Computed properties of Hf4GaPN2 (P-6m2)

This crystal was derived from Hf4InPN2 (P-6m2) by replacing In by Ga.

Method
Our DFT code relaxed the cell in r2SCAN, with our DFT code's soft PAW datasets, plane waves to 500 eV, Gaussian smearing of 0.1 eV. A copy was also relaxed with PBEsol (our DFT code).

Computing times, on virtual CPUs of a shared AMD EPYC server
Method | k-points | One run
r2SCAN (our DFT code) | 13×13×3 | 87 s on 1 CPU
PBEsol (our DFT code) | 13×13×3 | 48 s on 1 CPU
MS-B86bl (VASP) | 13×13×3 | not given
LAK (VASP) | 13×13×3 | not given
HSE06 (our DFT code) | 11×11×3 | 38 s on 8 CPUs
HSE12+SOC (our DFT code) | 11×11×3 | 3.8 min on 16 CPUs
One run is the wall time to compute the 8-atom cell from scratch, at fixed geometry with those k-points, plus any analysis of its bands, orbitals and charges, which differs between methods.

The formation energy's elemental references include orthorhombic P. The resistivity is only the part that phonons cause in a perfect, ordered crystal, by the Boltzmann equation with harmonic phonons and no thermal expansion. In tests, half of 74 compounds measured 1.1 to 2 times r2SCAN's value, or 1.2 to 2.1 times PBEsol's, in part from their defects. A quarter measured more, carbides often several times as much, and a few about a third less than was computed. Spin-orbit coupling is left out, and can matter with Hf: in tests with Ta, W, Re, Ir and Pt, leaving it out put the resistivity 4 to 36% low. The mean over directions is the inverse of the mean conductivity, and is near a polycrystal's value. The k-mesh alone can make changes of about 3% in the density of states, so its trend here is hardly resolved.

Structure
Hexagonal, P-6m2 (No. 187), with a = 3.291 Å, c = 12.800 Å
N 2h (1/3, 2/3, 0.2633)
P 1b (0, 0, 1/2)
Ga 1e (2/3, 1/3, 0)
Hf 2i (2/3, 1/3, 0.3624), 2g (0, 0, 0.1692)

Properties
Formation energy (eV/atom): r2SCAN gives −1.375, PBEsol gives −1.380
Volume per atom (Å³): r2SCAN gives 15.01, PBEsol gives 14.72
Resistivity from phonons at 300 K (mean over directions), in μΩ cm: r2SCAN gives 45.7, PBEsol gives 36.5
Bulk modulus (GPa): PBEsol gives 183

It has no band gap in r2SCAN, and the states at the Fermi level are mainly Hf d. It has none in HSE06 or HSE12+SOC either.

Stability
At 0 K, r2SCAN finds no imaginary vibration in a supercell of 400 atoms.